LaAg5 (P6/mmm)

LaAg5 was built from SrCu5 (P6/mmm) by replacing Cu by Ag, then replacing Sr by La.

We optimised the atoms and lattice with plane-wave PBEsol in VASP, keeping the symmetry. For comparison we relaxed it with the machine-learned potential MACE-MPA-0.

Computing times, on virtual CPUs of a shared server
Method | k-points | One run
PBEsol (VASP) | 8×8×9 | not given
rSCAN (GPAW) | 8×8×9 | 3.2 min on 4 CPUs
MACE-MPA-0 | n/a | under 1 s on 1 CPU
One run is the wall time to compute the 6-atom cell from scratch, at fixed geometry with those k-points, plus any analysis of its bands, orbitals and charges, which differs between methods.

The density of states is a broadened average over interpolated bands, and can be 20% or more from the value at the Fermi level itself.

data_LaAg5
_symmetry_space_group_name_H-M 'P6/mmm'
_symmetry_Int_Tables_number 191
_cell_length_a 5.529
_cell_length_b 5.529
_cell_length_c 4.628
_cell_angle_alpha 90
_cell_angle_beta 90
_cell_angle_gamma 120
loop_
_atom_site_label
_atom_site_fract_x
_atom_site_fract_y
_atom_site_fract_z
Ag1 0 0.5 0.5
Ag2 0.3333 0.6667 0
La1 0 0 0

Property | Method and value
Formation energy (eV/atom) | PBEsol gives −0.159, MACE-MPA-0 gives −0.171
Volume per atom (Å³) | PBEsol gives 20.42, MACE-MPA-0 gives 21.98
Bulk modulus (GPa) | MACE-MPA-0 gives 66
Density of states at E_F (states/eV per atom) | PBEsol gives 0.52
Highest phonon at Γ (cm⁻¹) | MACE-MPA-0 gives 179

It has no band gap in PBEsol.

At 0 K, local-orbital AM05 in the program SIESTA finds no imaginary vibration at the zone centre.